Relaxed structures: Fe7Co

Films of Fe7Co with (11-20) faces were cut to different thicknesses. Each has the bulk's composition, and bare surfaces. The in-plane lattice was held at the bulk's, and all atoms relaxed.

Fe7Co (P-6m2), relaxed in PBEsol:
{"group": "P-6m2", "cell": {"a": 2.428, "c": 15.39}, "sites": [["Co", "1b", 0, 0, 0.5], ["Fe", "1a", 0, 0, 0], ["Fe", "2g", 0, 0, 0.2498], ["Fe", "2h", "1/3", "2/3", 0.125], ["Fe", "2h", "1/3", "2/3", 0.3733]]}

The (11-20) surface of Fe7Co (P-6m2), 3.6 Å film, spin-polarized, relaxed in PBEsol (doubtful: the cells may differ in a second way, such as a distortion that only some of them made, so their differences needn't come from the stated change):
24
Lattice="15.3908 0 0 0 4.2053 0 0 0 15.428" pbc="T T F"
Fe 1.923 0.382 6.369
Fe 13.468 0.382 6.369
Fe 5.818 0.518 6.415
Fe 9.573 0.518 6.415
Fe 0 2.481 6.367
Fe 3.815 2.458 6.354
Fe 11.575 2.458 6.354
Co 7.695 2.031 6.521
Fe 0 0.378 7.714
Fe 3.825 0.386 7.714
Fe 11.566 0.386 7.714
Fe 1.913 2.483 7.714
Fe 13.478 2.483 7.714
Fe 5.69 2.564 7.714
Fe 9.701 2.564 7.714
Co 7.695 4.153 7.714
Co 7.695 2.031 8.907
Fe 5.818 0.518 9.013
Fe 9.573 0.518 9.013
Fe 1.923 0.382 9.059
Fe 13.468 0.382 9.059
Fe 0 2.481 9.061
Fe 3.815 2.458 9.074
Fe 11.575 2.458 9.074

The (11-20) surface of Fe7Co (P-6m2), 3.6 Å film, spin-polarized, relaxed in r2SCAN (doubtful: the cells may differ in a second way, such as a distortion that only some of them made, so their differences needn't come from the stated change):
24
Lattice="15.408 0 0 0 4.2135 0 0 0 15.428" pbc="T T F"
Fe 1.894 0.348 6.277
Fe 13.514 0.348 6.277
Fe 5.76 0.429 6.341
Fe 9.648 0.429 6.341
Fe 0 2.473 6.275
Fe 3.829 2.484 6.285
Fe 11.58 2.484 6.285
Co 7.704 2.233 6.407
Co 7.704 0.229 7.714
Fe 0 0.359 7.714
Fe 3.796 0.378 7.714
Fe 11.612 0.378 7.714
Fe 1.903 2.467 7.714
Fe 5.722 2.486 7.714
Fe 9.686 2.486 7.714
Fe 13.505 2.467 7.714
Co 7.704 2.233 9.021
Fe 5.76 0.429 9.087
Fe 9.648 0.429 9.087
Fe 3.829 2.484 9.143
Fe 11.58 2.484 9.143
Fe 1.894 0.348 9.151
Fe 13.514 0.348 9.151
Fe 0 2.473 9.153

The (11-20) surface of Fe7Co (P-6m2), 4.9 Å film, relaxed in PBEsol (doubtful):
32
Lattice="15.3908 0 0 0 4.2053 0 0 0 16.642" pbc="T T F"
Fe 1.918 0.816 6.636
Fe 5.745 0.771 6.629
Fe 9.646 0.771 6.629
Fe 13.472 0.816 6.636
Fe 0 2.001 6.631
Fe 3.86 1.989 6.626
Fe 11.53 1.989 6.626
Co 7.695 2.052 6.576
Fe 1.929 2.891 7.702
Fe 5.765 2.858 7.7
Fe 9.626 2.858 7.7
Fe 13.462 2.891 7.702
Fe 0 4.137 7.698
Fe 3.859 4.128 7.698
Fe 11.532 4.128 7.698
Co 7.695 4.154 7.709
Fe 1.929 0.789 8.94
Fe 5.765 0.756 8.942
Fe 9.626 0.756 8.942
Fe 13.462 0.789 8.94
Fe 0 2.034 8.944
Fe 3.859 2.025 8.944
Fe 11.532 2.025 8.944
Co 7.695 2.052 8.933
Fe 1.918 2.918 10.006
Fe 5.745 2.873 10.013
Fe 9.646 2.873 10.013
Fe 13.472 2.918 10.006
Fe 0 4.104 10.011
Fe 3.86 4.092 10.016
Fe 11.53 4.092 10.016
Co 7.695 4.155 10.066

The (11-20) surface of Fe7Co (P-6m2), 4.9 Å film, relaxed in r2SCAN (doubtful):
32
Lattice="15.408 0 0 0 4.2135 0 0 0 16.642" pbc="T T F"
Fe 1.921 0.84 6.644
Fe 5.757 0.79 6.634
Fe 9.651 0.79 6.634
Fe 13.487 0.84 6.644
Fe 0 1.986 6.638
Fe 3.87 1.972 6.633
Fe 11.538 1.972 6.633
Co 7.704 2.052 6.571
Fe 1.932 2.907 7.692
Fe 5.776 2.872 7.69
Fe 9.632 2.872 7.69
Fe 13.476 2.907 7.692
Fe 0 4.13 7.687
Fe 3.867 4.119 7.69
Fe 11.541 4.119 7.69
Co 7.704 4.156 7.712
Co 7.704 2.049 8.93
Fe 1.932 0.801 8.95
Fe 5.776 0.765 8.952
Fe 9.632 0.765 8.952
Fe 13.476 0.801 8.95
Fe 0 2.024 8.955
Fe 3.867 2.012 8.952
Fe 11.541 2.012 8.952
Fe 1.921 2.947 9.998
Fe 5.757 2.896 10.008
Fe 9.651 2.896 10.008
Fe 13.487 2.947 9.998
Fe 0 4.093 10.004
Fe 3.87 4.079 10.009
Fe 11.538 4.079 10.009
Co 7.704 4.159 10.071

The (11-20) surface of Fe7Co (P-6m2), 6.1 Å film, spin-polarized, relaxed in PBEsol (doubtful):
40
Lattice="15.3908 0 0 0 4.2053 0 0 0 17.856" pbc="T T F"
Fe 1.903 0.645 6.505
Fe 13.488 0.645 6.505
Fe 5.79 0.668 6.46
Fe 9.6 0.668 6.46
Fe 3.816 2.134 6.495
Co 7.695 2.147 6.521
Fe 11.575 2.134 6.495
Fe 0 2.165 6.502
Co 7.695 0.037 7.661
Fe 1.923 2.812 7.702
Fe 5.744 2.779 7.667
Fe 9.647 2.779 7.667
Fe 13.468 2.812 7.702
Fe 0 4.198 7.7
Fe 3.847 4.201 7.685
Fe 11.543 4.201 7.685
Fe 1.924 0.704 8.928
Fe 5.709 0.711 8.928
Fe 9.682 0.711 8.928
Fe 13.466 0.704 8.928
Fe 0 2.092 8.928
Fe 3.842 2.089 8.928
Fe 11.548 2.089 8.928
Co 7.695 2.153 8.928
Co 7.695 0.037 10.195
Fe 1.923 2.812 10.154
Fe 5.744 2.779 10.189
Fe 9.647 2.779 10.189
Fe 13.468 2.812 10.154
Fe 0 4.198 10.156
Fe 3.847 4.201 10.171
Fe 11.543 4.201 10.171
Co 7.695 2.147 11.335
Fe 1.903 0.645 11.351
Fe 13.488 0.645 11.351
Fe 5.79 0.668 11.396
Fe 9.6 0.668 11.396
Fe 3.816 2.134 11.361
Fe 11.575 2.134 11.361
Fe 0 2.165 11.354

The (11-20) surface of Fe7Co (P-6m2), 6.1 Å film, spin-polarized, relaxed in r2SCAN (doubtful):
40
Lattice="15.408 0 0 0 4.2135 0 0 0 17.856" pbc="T T F"
Fe 1.918 0.36 6.069
Fe 5.822 0.388 6.101
Fe 9.586 0.388 6.101
Fe 13.49 0.36 6.069
Fe 0 2.46 6.054
Fe 3.854 2.476 6.086
Fe 11.554 2.476 6.086
Co 7.704 2.342 6.196
Co 7.704 0.312 7.497
Fe 0 0.353 7.455
Fe 3.855 0.36 7.457
Fe 11.553 0.36 7.457
Fe 1.919 2.463 7.452
Fe 5.778 2.457 7.495
Fe 9.63 2.457 7.495
Fe 13.489 2.463 7.452
Fe 1.925 0.354 8.928
Fe 5.781 0.354 8.928
Fe 9.627 0.354 8.928
Fe 13.483 0.354 8.928
Co 7.704 2.435 8.928
Fe 0 2.458 8.928
Fe 3.833 2.46 8.928
Fe 11.575 2.46 8.928
Co 7.704 0.312 10.359
Fe 0 0.353 10.401
Fe 3.855 0.36 10.399
Fe 11.553 0.36 10.399
Fe 1.919 2.463 10.404
Fe 5.778 2.457 10.361
Fe 9.63 2.457 10.361
Fe 13.489 2.463 10.404
Co 7.704 2.342 11.66
Fe 1.918 0.36 11.787
Fe 5.822 0.388 11.755
Fe 9.586 0.388 11.755
Fe 13.49 0.36 11.787
Fe 0 2.46 11.802
Fe 3.854 2.476 11.77
Fe 11.554 2.476 11.77
